Relaxed structures: MnFe2Al

In MnFe2Al, one Mn atom in 8 was replaced by Mg, Cd or In. All runs used one cell of 32 atoms, in which the atoms and the lattice relaxed.

Mg substituting for Mn in MnFe2Al (I4/mmm), 1 in 8, spin-polarized, relaxed in PBEsol:
{"group": "I4/mmm", "cell": {"a": 7.947, "c": 11.243}, "sites": [["Al", "4d", 0, 0.5, 0.25], ["Al", "4e", 0, 0, 0.25], ["Al", "8h", 0.2499, 0.2499, 0], ["Fe", "16n", 0, 0.2497, 0.3752], ["Fe", "16n", 0, 0.2572, 0.1286], ["Mg", "2a", 0, 0, 0], ["Mn", "2b", 0, 0, 0.5], ["Mn", "4c", 0, 0.5, 0], ["Mn", "8f", 0.25, 0.25, 0.25]]}

Cd substituting for Mn in MnFe2Al (I4/mmm), 1 in 8, spin-polarized, relaxed in PBEsol:
{"group": "I4/mmm", "cell": {"a": 7.977, "c": 11.271}, "sites": [["Al", "4d", 0, 0.5, 0.25], ["Al", "4e", 0, 0, 0.2519], ["Al", "8h", 0.2482, 0.2482, 0.5], ["Cd", "2a", 0, 0, 0], ["Fe", "16n", 0, 0.2501, 0.375], ["Fe", "16n", 0, 0.2587, 0.1295], ["Mn", "2b", 0, 0, 0.5], ["Mn", "4c", 0, 0.5, 0], ["Mn", "8f", 0.25, 0.25, 0.25]]}

In substituting for Mn in MnFe2Al (I4/mmm), 1 in 8, spin-polarized, relaxed in PBEsol:
{"group": "I4/mmm", "cell": {"a": 7.981, "c": 11.283}, "sites": [["Al", "4d", 0, 0.5, 0.25], ["Al", "4e", 0, 0, 0.2528], ["Al", "8h", 0.2472, 0.2472, 0.5], ["Fe", "16n", 0, 0.2502, 0.375], ["Fe", "16n", 0, 0.2585, 0.1292], ["In", "2a", 0, 0, 0], ["Mn", "2b", 0, 0, 0.5], ["Mn", "4c", 0, 0.5, 0], ["Mn", "8f", 0.25, 0.25, 0.25]]}
